Relaxed structures: Ti4InBiN2

One point defect at a time was put into Ti4InBiN2: N vacancy; Bi-on-Ti antisite (site 2 of 2). The perfect cell has 32 atoms. Its lattice was held, and the atoms relaxed.

Ti4InBiN2 (P-6m2), relaxed in PBEsol:
{"group": "P-6m2", "cell": {"a": 3.183, "c": 13.374}, "sites": [["Bi", "1d", "1/3", "2/3", 0.5], ["In", "1a", 0, 0, 0], ["N", "2i", "2/3", "1/3", 0.2517], ["Ti", "2g", 0, 0, 0.3269], ["Ti", "2h", "1/3", "2/3", 0.1768]]}

A neutral N vacancy in Ti4InBiN2 (P-6m2), 32-atom cell, relaxed in r2SCAN:
{"group": "P3m1", "cell": {"a": 6.425, "c": 13.436}, "sites": [["Bi", "1b", "1/3", "2/3", 0.4978], ["Bi", "3d", 0.3334, 0.1667, 0.5014], ["In", "1c", "2/3", "1/3", 0.9987], ["In", "3d", 0.1665, 0.3329, 0.9994], ["N", "1a", 0, 0, 0.7479], ["N", "3d", 0.0007, 0.5003, 0.7481], ["N", "3d", 0.0022, 0.5011, 0.2522], ["Ti", "1b", "1/3", "2/3", 0.1745], ["Ti", "1b", "1/3", "2/3", 0.8222], ["Ti", "1c", "2/3", "1/3", 0.3276], ["Ti", "1c", "2/3", "1/3", 0.674], ["Ti", "3d", 0.1664, 0.3329, 0.6729], ["Ti", "3d", 0.1685, 0.337, 0.3297], ["Ti", "3d", 0.3332, 0.1666, 0.8232], ["Ti", "3d", 0.3459, 0.173, 0.1749]]}

A neutral N vacancy in Ti4InBiN2 (P-6m2), 32-atom cell, relaxed in PBEsol:
{"group": "P3m1", "cell": {"a": 6.366, "c": 13.374}, "sites": [["Bi", "1b", "1/3", "2/3", 0.4983], ["Bi", "3d", 0.3332, 0.1666, 0.501], ["In", "1c", "2/3", "1/3", 0.9987], ["In", "3d", 0.1664, 0.3327, 0.9995], ["N", "1a", 0, 0, 0.7486], ["N", "3d", 0.0006, 0.5003, 0.7488], ["N", "3d", 0.0016, 0.5008, 0.2513], ["Ti", "1b", "1/3", "2/3", 0.1741], ["Ti", "1b", "1/3", "2/3", 0.823], ["Ti", "1c", "2/3", "1/3", 0.3271], ["Ti", "1c", "2/3", "1/3", 0.6741], ["Ti", "3d", 0.1665, 0.333, 0.6734], ["Ti", "3d", 0.1702, 0.3405, 0.3295], ["Ti", "3d", 0.3332, 0.1666, 0.8237], ["Ti", "3d", 0.3455, 0.1728, 0.1744]]}

A neutral Bi-on-Ti antisite (site 2 of 2) in Ti4InBiN2 (P-6m2), 32-atom cell, relaxed in r2SCAN:
{"group": "P3m1", "cell": {"a": 6.425, "c": 13.436}, "sites": [["Bi", "1a", 0, 0, 0.1413], ["Bi", "1a", 0, 0, 0.5024], ["Bi", "3d", 0.5021, 0.0041, 0.5039], ["In", "1b", "1/3", "2/3", 0.0024], ["In", "3d", 0.36, 0.18, 0.9864], ["N", "1c", "2/3", "1/3", 0.2538], ["N", "1c", "2/3", "1/3", 0.7446], ["N", "3d", 0.1656, 0.3312, 0.7455], ["N", "3d", 0.1841, 0.3683, 0.2683], ["Ti", "1a", 0, 0, 0.8221], ["Ti", "1b", "1/3", "2/3", 0.3443], ["Ti", "1b", "1/3", "2/3", 0.6714], ["Ti", "3d", 0.0036, 0.5018, 0.8186], ["Ti", "3d", 0.0037, 0.5018, 0.1824], ["Ti", "3d", 0.3234, 0.1617, 0.3288], ["Ti", "3d", 0.3321, 0.1661, 0.672]]}

A neutral Bi-on-Ti antisite (site 2 of 2) in Ti4InBiN2 (P-6m2), 32-atom cell, relaxed in PBEsol:
{"group": "P3m1", "cell": {"a": 6.366, "c": 13.374}, "sites": [["Bi", "1a", 0, 0, 0.1431], ["Bi", "1a", 0, 0, 0.5021], ["Bi", "3d", 0.5017, 0.0035, 0.5039], ["In", "1b", "1/3", "2/3", 0.0023], ["In", "3d", 0.3587, 0.1793, 0.9863], ["N", "1c", "2/3", "1/3", 0.253], ["N", "1c", "2/3", "1/3", 0.7453], ["N", "3d", 0.1656, 0.3312, 0.7458], ["N", "3d", 0.182, 0.364, 0.267], ["Ti", "1a", 0, 0, 0.8226], ["Ti", "1b", "1/3", "2/3", 0.3434], ["Ti", "1b", "1/3", "2/3", 0.6713], ["Ti", "3d", 0.0032, 0.5016, 0.8188], ["Ti", "3d", 0.0045, 0.5022, 0.1823], ["Ti", "3d", 0.3274, 0.1637, 0.3298], ["Ti", "3d", 0.3322, 0.1661, 0.6719]]}
